Crystal record: Mg2MnGaAl2 (C2/m)

The starting structure is that of Mg2MnGa3 (Cmcm), with the Ga on one of its sites replaced by Al.

Method
VASP relaxed the atoms and the lattice in PBE, with PBE PAW potentials (Mg, Al, Mn_pv, Ga_d), a 520 eV cutoff, Gaussian smearing of 0.1 eV and 6×6×2 k-points along the computed cell's own vectors. The spins are collinear and spin–orbit coupling is left out, so no moment has an orbital part. An atom's moment is the part within a sphere round it, so the atoms' moments needn't add up to the cell's. In a test, such moments on V to Ni lay typically 0.2 to 0.4 μB from measured ordered moments. In a test, a search of spin orders like the one below ended with antiparallel spins for three in four known antiferromagnets, and with parallel ones for seven in eight ferromagnets.

Computing times, on virtual CPUs of a shared Intel Xeon server
Method | k-points | Work | Runs | Total CPU time
PBE (VASP) | 6×6×2 | 1 cell of 24 atoms, relaxed | 9 | 4.7 h
A total includes any relaxation, mostly from another method's geometry, and further runs for band edges, spin states, other properties or references, whose cells and meshes can differ.

The relaxed crystal lies within 0.1 Å of the higher symmetry Cmcm. In a test of crystals so near a higher symmetry, about one in twenty had stopped over 1 meV per atom short of its minimum. The PBE formation energy is against the pure elements, each relaxed by the same method, and has no fitted corrections. In a test on known compounds, such values lay typically 0.05 eV per atom from measured enthalpies, and over 0.18 in one case of ten. It doesn't show whether the crystal is stable against other compounds.

Results
Property | Method and value
Net spin moment of the 24-atom cell | PBE gives 0.00 μB
Formation energy | PBE gives −0.144 eV/atom
Volume | PBE gives 16.76 Å³ per atom

In PBE the state given has antiparallel spins that cancel, and no gap or one of under 0.1 eV. Its spins started with sizes of 4 μB on Mn. The cell was doubled to hold this order. The crystal was first relaxed from a start with parallel spins, and two other patterns of signs were then tried at that geometry. The lower lay 19 meV per atom of Mn below the first state, so it was relaxed in its turn and is the one given. The first had parallel spins, with a net moment of 7.10 μB for this cell. An order that wasn't tried may lie lower. The relaxation kept the symmetry of the atoms and their starting spins. Any distortions of under 0.02 Å were then averaged out. The crystal started in the space group Cmcm and ended in C2/m. That change may belong to this one state at 0 K, and need not be seen in a sample.

Structure
The crystal is monoclinic (C2/m). Its 24-atom cell in JSON:
{"lattice_angstrom": [[2.7044, -4.3777, -0.0148], [2.7044, 4.3777, 0.0148], [0.0, 0.0578, 16.9919]], "species": ["Mg", "Mg", "Mg", "Mg", "Mg", "Mg", "Mg", "Mg", "Al", "Al", "Al", "Al", "Al", "Al", "Al", "Al", "Mn", "Mn", "Mn", "Mn", "Ga", "Ga", "Ga", "Ga"], "fractional": [[0.6709, 0.3291, 0.0331], [0.3291, 0.6709, 0.4669], [0.3273, 0.6727, 0.283], [0.6727, 0.3273, 0.217], [0.6709, 0.3291, 0.5331], [0.3291, 0.6709, 0.9669], [0.3273, 0.6727, 0.783], [0.6727, 0.3273, 0.717], [0.8313, 0.6478, 0.3751], [0.1687, 0.3522, 0.1249], [0.3522, 0.1687, 0.3751], [0.6478, 0.8313, 0.1249], [0.8313, 0.6478, 0.8751], [0.1687, 0.3522, 0.6249], [0.3522, 0.1687, 0.8751], [0.6478, 0.8313, 0.6249], [0.8417, 0.1583, 0.3757], [0.1583, 0.8417, 0.1243], [0.8417, 0.1583, 0.8757], [0.1583, 0.8417, 0.6243], [0.0, 0.0, 0.25], [0.0, 0.0, 0.0], [0.0, 0.0, 0.75], [0.0, 0.0, 0.5]]}

Spin moments in μB, in the same order of atoms:
PBE: 0.00 0.00 −0.01 −0.01 0.00 0.00 0.01 0.01 −0.04 −0.04 −0.04 −0.04 0.04 0.04 0.04 0.04 2.00 2.00 −2.00 −2.00 −0.06 0.00 0.06 0.00